Relaxed structures: ScH3

In ScH3 at 10 GPa, every Sc atom was replaced by Ga or In. Each began in the structure of ScH3, and the atoms and the lattice relaxed at 10 GPa within its symmetry.

ScH3 (R-3c), at 10 GPa, relaxed in r2SCAN (VASP):
{"group": "R-3c", "cell": {"a": 4.005, "c": 15.017}, "sites": [["H", "18e", 0, 0.2943, 0.25], ["Sc", "6b", 0, 0, 0]]}

ScH3 (R-3c), at 10 GPa, relaxed in PBEsol (GPAW):
{"group": "R-3c", "cell": {"a": 3.789, "c": 15.333}, "sites": [["H", "18e", 0, 0.277, 0.25], ["Sc", "6b", 0, 0, 0]]}

GaH3 (R-3c), at 10 GPa, relaxed in r2SCAN (VASP):
{"group": "R-3c", "cell": {"a": 4.164, "c": 11.469}, "sites": [["Ga", "6b", 0, 0, 0], ["H", "18e", 0, 0.3255, 0.25]]}

GaH3 (R-3c), at 10 GPa, relaxed in PBEsol (GPAW):
{"group": "R-3c", "cell": {"a": 4.118, "c": 11.503}, "sites": [["Ga", "6b", 0, 0, 0], ["H", "18e", 0, 0.2946, 0.25]]}

InH3 (R-3c), at 10 GPa, relaxed in r2SCAN (VASP):
{"group": "R-3c", "cell": {"a": 4.477, "c": 12.662}, "sites": [["H", "18e", 0, 0.3047, 0.25], ["In", "6b", 0, 0, 0]]}

InH3 (R-3c), at 10 GPa, relaxed in PBEsol (GPAW):
{"group": "R-3c", "cell": {"a": 4.4, "c": 12.453}, "sites": [["H", "18e", 0, 0.2843, 0.25], ["In", "6b", 0, 0, 0]]}
